Relaxed structures: Zr2CuSi4

Films of Zr2CuSi4 with (001) faces were cut to different thicknesses. Each has the bulk's composition, and bare surfaces. The in-plane lattice was held at the bulk's, and all atoms relaxed.

Zr2CuSi4 (Cmcm), relaxed in r2SCAN:
{"group": "Cmcm", "cell": {"a": 3.69, "b": 33.037, "c": 3.675}, "sites": [["Cu", "4c", 0, 0.25, 0.25], ["Si", "4c", 0, 0.1128, 0.25], ["Si", "4c", 0, 0.2043, 0.75], ["Si", "4c", 0, 0.3874, 0.25], ["Si", "4c", 0, 0.4766, 0.75], ["Zr", "4c", 0, 0.0471, 0.75], ["Zr", "4c", 0, 0.3232, 0.75]]}

Zr2CuSi4 (Cmcm), relaxed in PBEsol:
{"group": "Cmcm", "cell": {"a": 3.674, "b": 32.481, "c": 3.663}, "sites": [["Cu", "4c", 0, 0.25, 0.75], ["Si", "4c", 0, 0.1126, 0.75], ["Si", "4c", 0, 0.2032, 0.25], ["Si", "4c", 0, 0.3876, 0.75], ["Si", "4c", 0, 0.4755, 0.25], ["Zr", "4c", 0, 0.0465, 0.25], ["Zr", "4c", 0, 0.3232, 0.25]]}

Zr2CuSi4 (Cmcm), relaxed in r2SCAN+D3(BJ)-ATM:
{"group": "Cmcm", "cell": {"a": 3.678, "b": 32.863, "c": 3.663}, "sites": [["Cu", "4c", 0, 0.25, 0.25], ["Si", "4c", 0, 0.1128, 0.25], ["Si", "4c", 0, 0.2041, 0.75], ["Si", "4c", 0, 0.3875, 0.25], ["Si", "4c", 0, 0.4765, 0.75], ["Zr", "4c", 0, 0.047, 0.75], ["Zr", "4c", 0, 0.3231, 0.75]]}

The (001) surface of Zr2CuSi4 (Cmcm), 3.7 Å film, relaxed in r2SCAN:
14
Lattice="16.6201 0.0229 0 -0.4148 3.6669 0 0 0 14.8318" pbc="T T F"
Si 8.299 0.939 6.058
Si 16.154 1.827 6.258
Zr 6.225 2.561 6.396
Si 3.483 2.251 6.504
Cu 9.275 2.906 6.519
Zr 1.665 0.188 7.076
Si 11.522 3.16 7.317
Si 4.684 0.53 7.515
Zr 14.54 3.502 7.756
Cu 6.931 0.784 8.313
Si 12.723 1.439 8.328
Zr 9.981 1.129 8.436
Si 0.052 1.863 8.573
Si 7.906 2.751 8.774

The (001) surface of Zr2CuSi4 (Cmcm), 3.7 Å film, relaxed in PBEsol:
14
Lattice="16.3438 -0.0003 0 -0.413 3.651 0 0 0 14.8318" pbc="T T F"
Si 8.177 0.925 6.081
Si 15.822 1.79 6.275
Si 3.383 2.232 6.39
Zr 6.103 2.539 6.363
Cu 9.154 2.884 6.549
Zr 1.619 0.183 6.999
Si 4.564 0.516 7.448
Si 11.366 3.134 7.384
Zr 14.312 3.468 7.833
Cu 6.776 0.766 8.283
Si 12.547 1.419 8.442
Zr 9.828 1.112 8.469
Si 0.108 1.861 8.557
Si 7.754 2.726 8.751

The (001) surface of Zr2CuSi4 (Cmcm), 5.5 Å film, relaxed in r2SCAN:
21
Lattice="16.6201 0.0229 0 -0.4148 3.6669 0 0 0 16.6637" pbc="T T F"
Si 15.72 1.778 6.392
Zr 1.366 0.155 6.549
Zr 10.582 1.197 6.458
Si 6.982 0.79 6.56
Cu 8.126 2.776 6.61
Si 12.325 3.251 6.629
Si 3.256 2.225 6.67
Si 3.561 0.403 8.332
Cu 8.488 0.96 8.332
Si 12.652 1.431 8.332
Si 0.407 1.903 8.332
Zr 5.492 2.478 8.332
Si 9.94 2.981 8.332
Zr 14.583 3.506 8.332
Si 3.256 2.225 9.993
Si 12.325 3.251 10.035
Zr 1.366 0.155 10.115
Si 6.982 0.79 10.104
Cu 8.126 2.776 10.054
Zr 10.582 1.197 10.205
Si 15.72 1.778 10.272

The (001) surface of Zr2CuSi4 (Cmcm), 5.5 Å film, relaxed in PBEsol:
21
Lattice="16.3438 -0.0003 0 -0.413 3.651 0 0 0 16.6637" pbc="T T F"
Si 15.436 1.746 6.418
Zr 1.345 0.152 6.518
Zr 10.413 1.178 6.477
Si 6.787 0.768 6.559
Si 3.198 2.211 6.65
Cu 7.961 2.749 6.611
Si 12.176 3.226 6.618
Si 3.48 0.394 8.332
Cu 8.301 0.939 8.332
Si 12.471 1.411 8.332
Si 0.491 1.904 8.332
Zr 5.401 2.46 8.332
Si 9.772 2.954 8.332
Zr 14.381 3.475 8.332
Si 3.198 2.211 10.014
Si 12.176 3.226 10.046
Zr 1.345 0.152 10.146
Si 6.787 0.768 10.104
Cu 7.961 2.749 10.053
Zr 10.413 1.178 10.187
Si 15.436 1.746 10.246

The (001) surface of Zr2CuSi4 (Cmcm), 7.3 Å film, relaxed in r2SCAN:
28
Lattice="16.6201 0.0229 0 -0.4148 3.6669 0 0 0 18.4955" pbc="T T F"
Si 7.186 0.813 6.375
Si 15.827 1.79 6.407
Zr 1.421 0.161 6.524
Si 3.315 2.232 6.541
Zr 10.594 1.198 6.664
Cu 8.211 2.786 6.65
Si 12.4 3.26 6.749
Si 3.645 0.412 8.149
Zr 5.594 2.49 8.06
Si 0.557 1.92 8.346
Zr 14.692 3.519 8.287
Cu 8.31 0.94 8.43
Si 12.701 1.437 8.377
Si 9.703 2.954 8.487
Si 6.502 0.735 10.008
Si 15.649 1.77 10.149
Si 3.505 2.253 10.119
Cu 7.895 2.75 10.065
Zr 1.514 0.171 10.208
Si 12.56 3.278 10.347
Zr 10.611 1.2 10.436
Si 3.805 0.43 11.746
Cu 7.995 0.904 11.845
Zr 5.611 2.492 11.832
Si 12.89 1.458 11.955
Zr 14.784 3.529 11.971
Si 0.378 1.9 12.088
Si 9.019 2.877 12.121

The (001) surface of Zr2CuSi4 (Cmcm), 7.3 Å film, relaxed in PBEsol:
28
Lattice="16.3438 -0.0003 0 -0.413 3.651 0 0 0 18.4955" pbc="T T F"
Si 7.006 0.792 6.395
Si 15.504 1.754 6.423
Zr 1.377 0.156 6.519
Si 3.253 2.217 6.548
Cu 8.065 2.761 6.639
Zr 10.417 1.178 6.653
Si 12.219 3.231 6.742
Zr 5.498 2.471 8.087
Si 3.57 0.404 8.172
Si 0.573 1.914 8.337
Zr 14.457 3.484 8.31
Cu 8.165 0.924 8.425
Si 12.496 1.413 8.389
Si 9.576 2.932 8.476
Si 6.355 0.719 10.02
Si 3.435 2.237 10.106
Cu 7.766 2.727 10.07
Zr 1.473 0.167 10.185
Si 15.358 1.737 10.158
Si 12.361 3.247 10.323
Zr 10.433 1.18 10.409
Si 3.712 0.42 11.754
Zr 5.514 2.473 11.843
Cu 7.866 0.89 11.856
Si 12.678 1.434 11.948
Zr 14.553 3.495 11.977
Si 0.427 1.897 12.072
Si 8.925 2.858 12.101

The (001) surface of Zr2CuSi4 (Cmcm), 9.2 Å film, relaxed in r2SCAN:
35
Lattice="16.6201 0.0229 0 -0.4148 3.6669 0 0 0 20.3273" pbc="T T F"
Si 7.019 0.794 6.395
Si 15.838 1.791 6.37
Zr 10.548 1.193 6.54
Cu 8.083 2.771 6.517
Zr 1.462 0.165 6.569
Si 3.346 2.235 6.646
Si 12.38 3.257 6.635
Zr 5.581 2.488 8.249
Si 3.653 0.413 8.283
Si 12.674 1.433 8.278
Si 0.492 1.913 8.343
Si 9.575 2.94 8.308
Zr 14.636 3.512 8.256
Cu 8.227 0.931 8.415
Zr 1.492 0.169 10.164
Si 6.653 0.753 10.164
Zr 10.587 1.197 10.164
Si 15.572 1.761 10.164
Si 3.46 2.248 10.164
Cu 8.007 2.763 10.164
Si 12.481 3.269 10.164
Cu 8.227 0.931 11.912
Si 3.653 0.413 12.044
Si 12.674 1.433 12.05
Si 0.492 1.913 11.984
Si 9.575 2.94 12.02
Zr 5.581 2.488 12.078
Zr 14.636 3.512 12.071
Si 3.346 2.235 13.681
Si 12.38 3.257 13.692
Zr 1.462 0.165 13.758
Zr 10.548 1.193 13.787
Cu 8.083 2.771 13.81
Si 7.019 0.794 13.932
Si 15.838 1.791 13.957

The (001) surface of Zr2CuSi4 (Cmcm), 9.2 Å film, relaxed in PBEsol:
35
Lattice="16.3438 -0.0003 0 -0.413 3.651 0 0 0 20.3273" pbc="T T F"
Si 6.832 0.773 6.43
Si 15.526 1.756 6.391
Zr 10.374 1.173 6.54
Cu 7.934 2.746 6.531
Zr 1.425 0.161 6.56
Si 3.286 2.221 6.643
Si 12.2 3.229 6.633
Si 3.578 0.405 8.294
Si 12.477 1.411 8.288
Si 0.527 1.909 8.339
Zr 5.488 2.47 8.27
Si 9.458 2.919 8.312
Zr 14.412 3.479 8.279
Cu 8.094 0.915 8.414
Zr 1.453 0.164 10.164
Si 6.512 0.737 10.164
Zr 10.414 1.178 10.164
Si 15.294 1.73 10.164
Si 3.393 2.233 10.164
Cu 7.875 2.74 10.164
Si 12.284 3.238 10.164
Cu 8.094 0.915 11.913
Si 3.578 0.405 12.033
Si 12.477 1.411 12.039
Si 0.527 1.909 11.988
Si 9.458 2.919 12.015
Zr 14.412 3.479 12.048
Zr 5.488 2.47 12.058
Si 3.286 2.221 13.684
Si 12.2 3.229 13.694
Zr 1.425 0.161 13.768
Zr 10.374 1.173 13.788
Cu 7.934 2.746 13.796
Si 6.832 0.773 13.898
Si 15.526 1.756 13.936

The (001) surface of Zr2CuSi4 (Cmcm), 9.2 Å film, relaxed in r2SCAN+D3(BJ)-ATM:
35
Lattice="16.5341 0.0195 0 -0.4133 3.6544 0 0 0 20.3273" pbc="T T F"
Si 6.97 0.788 6.403
Si 15.744 1.781 6.377
Zr 10.493 1.187 6.539
Cu 8.039 2.76 6.525
Zr 1.453 0.164 6.568
Si 12.322 3.244 6.641
Si 3.332 2.227 6.651
Si 3.632 0.411 8.291
Si 12.609 1.426 8.286
Si 0.494 1.906 8.344
Zr 5.554 2.479 8.258
Si 9.533 2.929 8.312
Zr 14.563 3.498 8.266
Cu 8.185 0.926 8.418
Zr 1.481 0.168 10.164
Si 6.615 0.748 10.164
Zr 10.531 1.191 10.164
Si 15.49 1.752 10.164
Si 3.441 2.24 10.164
Cu 7.967 2.752 10.164
Si 12.417 3.255 10.164
Cu 8.185 0.926 11.91
Si 3.632 0.411 12.037
Si 12.609 1.426 12.042
Si 0.494 1.906 11.983
Si 9.533 2.929 12.016
Zr 5.554 2.479 12.07
Zr 14.563 3.498 12.062
Si 3.332 2.227 13.676
Si 12.322 3.244 13.686
Zr 1.453 0.164 13.759
Zr 10.493 1.187 13.788
Cu 8.039 2.76 13.803
Si 6.97 0.788 13.924
Si 15.744 1.781 13.951
